Monoclinic HfZr2N3 from first principles

This crystal was built from HfZr2N3 (P2/m; itself made from ZrN by substitution) by rearranging the Zr and Hf atoms into a pattern of space group P21/m.

How was it computed?
The geometry is from PBE (GPAW, 850 eV cutoff) under symmetry constraints. Values from the machine-learned potential PET-MAD-S 1.6 and r2SCAN (our DFT code) follow a separate relaxation.

Computing times, on virtual CPUs of a shared Intel Xeon (Granite Rapids) server
Method | k-points | One run
PBE (GPAW) | 6×10×4 | 11 min on 8 CPUs
r2SCAN (our DFT code) | 6×10×4 | not given
PET-MAD-S 1.6 | n/a | under 1 s on 1 CPU
One run is the wall time to compute the 12-atom cell from scratch, at fixed geometry with those k-points, plus any analysis of its bands, orbitals and charges, which differs between methods.

The density of states is a broadened average over interpolated bands, and can be 20% or more from the value at the Fermi level itself. The k-mesh alone can make changes of about 3% in the density of states, so its trend here is hardly resolved.

Where are the atoms?
The crystal is monoclinic, P21/m (No. 11), with a = 5.613 Å, b = 3.226 Å, c = 7.923 Å, β = 90.1°. Its sites are N 2e (0.088, 1/4, 0.169), 2e (0.579, 3/4, 0.170), 2e (0.742, 1/4, 0.501); Zr 2e (0.753, 1/4, 0.002), 2e (0.082, 1/4, 0.666); Hf 2e (0.416, 1/4, 0.332).

What does the calculation predict?
Property | Method and value
Formation energy (eV/atom) | PBE gives −1.740, PET-MAD-S 1.6 gives −1.964, r2SCAN gives −1.930
Volume per atom (Å³) | PBE gives 11.96, PET-MAD-S 1.6 gives 12.00, r2SCAN gives 11.91
Bulk modulus (GPa) | PET-MAD-S 1.6 gives 211
Density of states within 0.4 eV of E_F (states/eV per atom) | PBE gives 0.32, r2SCAN gives 0.31

It has no band gap in PBE.

What is known of its stability?
At 0 K, PET-MAD-S 1.6 finds no imaginary vibration in a supercell of 24 atoms.